Relaxed structures: LaPt2Si2

Films of LaPt2Si2 with (110) faces were cut to different thicknesses. Each has the bulk's composition, and bare surfaces. Indices refer to the conventional cell of the ordered crystal (Cmme). On the tetragonal axes of the simpler crystal in which La and Pt aren't told apart, (110) is of the type {100}. The in-plane lattice was held at the bulk's, and all atoms relaxed.

LaPt2Si2 (P4/nmm), relaxed in r2SCAN:
{"group": "P4/nmm", "origin": 2, "cell": {"a": 4.299, "c": 9.892}, "sites": [["La", "2c", 0.25, 0.25, 0.2562], ["Pt", "2a", 0.25, 0.75, 0], ["Pt", "2c", 0.25, 0.25, 0.62], ["Si", "2b", 0.25, 0.75, 0.5], ["Si", "2c", 0.25, 0.25, 0.8711]]}

The (110) surface of LaPt2Si2 (P4/nmm), 4.3 Å film, relaxed in r2SCAN:
10
Lattice="9.889 0 0 0 4.2998 0 0 0 15.1338" pbc="T T F"
Si 4.906 2.167 6.354
Si 1.302 0.017 6.502
La 7.276 0.017 6.528
Pt 3.738 0.017 6.636
Pt 0.316 2.167 6.75
Pt 9.573 0.017 8.384
Pt 6.151 2.167 8.497
La 2.613 2.167 8.606
Si 8.587 2.167 8.632
Si 4.983 0.017 8.78

The (110) surface of LaPt2Si2 (P4/nmm), 4.3 Å film, relaxed in PBEsol:
10
Lattice="9.8325 0 0 0 4.266 0 0 0 15.1338" pbc="T T F"
Si 4.904 2.15 6.36
Si 1.296 0.017 6.481
Pt 3.723 0.017 6.615
La 7.256 0.017 6.577
Pt 0.285 2.15 6.737
Pt 9.548 0.017 8.396
Pt 6.11 2.15 8.519
La 2.576 2.15 8.557
Si 8.537 2.15 8.653
Si 4.928 0.017 8.774

The (110) surface of LaPt2Si2 (P4/nmm), 6.4 Å film, relaxed in r2SCAN:
15
Lattice="9.889 0 0 0 4.2998 0 0 0 17.2675" pbc="T T F"
La 7.398 0.023 6.438
Si 4.95 2.173 6.436
Si 1.148 0.023 6.474
Pt 3.774 0.023 6.61
Pt 0.102 2.173 6.717
Si 5.057 0.023 8.634
Pt 9.78 0.023 8.634
La 2.505 2.173 8.634
Pt 6.163 2.173 8.634
Si 8.538 2.173 8.634
Pt 0.102 2.173 10.55
Pt 3.774 0.023 10.657
Si 1.148 0.023 10.793
La 7.398 0.023 10.83
Si 4.95 2.173 10.831

The (110) surface of LaPt2Si2 (P4/nmm), 6.4 Å film, relaxed in PBEsol:
15
Lattice="9.8325 0 0 0 4.266 0 0 0 17.2675" pbc="T T F"
Si 4.924 2.156 6.44
Si 1.175 0.023 6.485
La 7.364 0.023 6.473
Pt 3.732 0.023 6.603
Pt 0.105 2.156 6.727
Si 5.004 0.023 8.634
Pt 9.726 0.023 8.634
La 2.482 2.156 8.634
Pt 6.113 2.156 8.634
Si 8.479 2.156 8.634
Pt 0.105 2.156 10.541
Pt 3.732 0.023 10.665
Si 1.175 0.023 10.782
La 7.364 0.023 10.795
Si 4.924 2.156 10.827

The (110) surface of LaPt2Si2 (P4/nmm), 8.5 Å film, relaxed in r2SCAN:
20
Lattice="9.889 0 0 0 4.2998 0 0 0 19.4013" pbc="T T F"
Si 4.939 2.179 6.401
Si 1.118 0.029 6.477
Pt 3.722 0.029 6.527
La 7.365 0.029 6.499
Pt 0.071 2.179 6.767
Si 4.962 0.029 8.599
La 2.543 2.179 8.565
Pt 6.123 2.179 8.628
Pt 9.846 0.029 8.692
Si 8.535 2.179 8.706
Si 1.354 0.029 10.695
Pt 0.043 2.179 10.71
Pt 3.766 0.029 10.773
La 7.346 0.029 10.836
Si 4.927 2.179 10.803
Pt 9.818 0.029 12.635
La 2.524 2.179 12.902
Pt 6.167 2.179 12.874
Si 8.771 2.179 12.924
Si 4.95 0.029 13

The (110) surface of LaPt2Si2 (P4/nmm), 8.5 Å film, relaxed in PBEsol:
20
Lattice="9.8325 0 0 0 4.266 0 0 0 19.4013" pbc="T T F"
Si 4.912 2.162 6.418
Si 1.139 0.029 6.49
Pt 3.691 0.029 6.535
La 7.338 0.029 6.546
Pt 0.077 2.162 6.785
Si 4.928 0.029 8.608
La 2.524 2.162 8.572
Pt 6.087 2.162 8.63
Pt 9.788 0.029 8.695
Si 8.478 2.162 8.718
Si 1.354 0.029 10.683
Pt 0.045 2.162 10.707
Pt 3.745 0.029 10.771
La 7.308 0.029 10.829
Si 4.904 2.162 10.793
Pt 9.756 0.029 12.617
La 2.494 2.162 12.855
Pt 6.141 2.162 12.866
Si 8.694 2.162 12.911
Si 4.921 0.029 12.983
